Relaxed structures: SiC

In SiC, one C atom in 18 was replaced by O or S. All runs used one cell of 36 atoms, in which the atoms and the lattice relaxed.

O substituting for C in SiC (P63mc), 1 in 18, relaxed in r2SCAN (VASP):
{"group": "R3m", "cell": {"a": 9.192, "c": 15.348}, "sites": [["C", "3a", 0, 0, 0.4287], ["C", "3a", 0, 0, 0.7601], ["C", "9b", 0.2208, 0.4415, 0.9319], ["C", "9b", 0.221, 0.4421, 0.5906], ["C", "9b", 0.2219, 0.4438, 0.2613], ["C", "18c", 0.0044, 0.3366, 0.7613], ["O", "3a", 0, 0, 0.1267], ["Si", "3a", 0, 0, 0.2367], ["Si", "3a", 0, 0, 0.5533], ["Si", "3a", 0, 0, 0.8847], ["Si", "9b", 0.2173, 0.1086, 0.0478], ["Si", "9b", 0.2207, 0.4413, 0.0551], ["Si", "9b", 0.2221, 0.111, 0.7193], ["Si", "18c", 0.0004, 0.3322, 0.219]]}

O substituting for C in SiC (P63mc), 1 in 18, relaxed in PBEsol (GPAW):
{"group": "R3m", "cell": {"a": 9.261, "c": 15.22}, "sites": [["C", "3a", 0, 0, 0.4285], ["C", "3a", 0, 0, 0.762], ["C", "9b", 0.2219, 0.4439, 0.9288], ["C", "9b", 0.2221, 0.4443, 0.2619], ["C", "9b", 0.2222, 0.4444, 0.5949], ["C", "18c", 0.0005, 0.3335, 0.0955], ["O", "3a", 0, 0, 0.1038], ["Si", "3a", 0, 0, 0.2272], ["Si", "3a", 0, 0, 0.5537], ["Si", "3a", 0, 0, 0.8866], ["Si", "9b", 0.2164, 0.4329, 0.718], ["Si", "9b", 0.2217, 0.1108, 0.7202], ["Si", "9b", 0.2222, 0.4443, 0.0542], ["Si", "18c", 0.0006, 0.3336, 0.2202]]}

S substituting for C in SiC (P63mc), 1 in 18, relaxed in r2SCAN (VASP):
{"group": "R3m", "cell": {"a": 9.316, "c": 15.281}, "sites": [["C", "3a", 0, 0, 0.4284], ["C", "3a", 0, 0, 0.7635], ["C", "9b", 0.2207, 0.4415, 0.9307], ["C", "9b", 0.2209, 0.4417, 0.5939], ["C", "9b", 0.2222, 0.1111, 0.5952], ["C", "18c", 0.0008, 0.3365, 0.0962], ["S", "3a", 0, 0, 0.0955], ["Si", "3a", 0, 0, 0.2381], ["Si", "3a", 0, 0, 0.5539], ["Si", "3a", 0, 0, 0.8876], ["Si", "9b", 0.2028, 0.4056, 0.7136], ["Si", "9b", 0.2191, 0.1095, 0.7197], ["Si", "9b", 0.2213, 0.4427, 0.0556], ["Si", "18c", 0.0012, 0.3335, 0.2199]]}

S substituting for C in SiC (P63mc), 1 in 18, relaxed in PBEsol (GPAW):
{"group": "R3m", "cell": {"a": 9.336, "c": 15.301}, "sites": [["C", "3a", 0, 0, 0.4283], ["C", "3a", 0, 0, 0.7634], ["C", "9b", 0.2206, 0.4411, 0.9307], ["C", "9b", 0.221, 0.442, 0.5937], ["C", "9b", 0.2222, 0.1111, 0.5952], ["C", "18c", 0.0009, 0.3366, 0.0962], ["S", "3a", 0, 0, 0.0955], ["Si", "3a", 0, 0, 0.2388], ["Si", "3a", 0, 0, 0.5538], ["Si", "3a", 0, 0, 0.8876], ["Si", "9b", 0.2029, 0.4059, 0.7136], ["Si", "9b", 0.2193, 0.1096, 0.7197], ["Si", "9b", 0.2213, 0.4427, 0.0556], ["Si", "18c", 0.0011, 0.3334, 0.22]]}
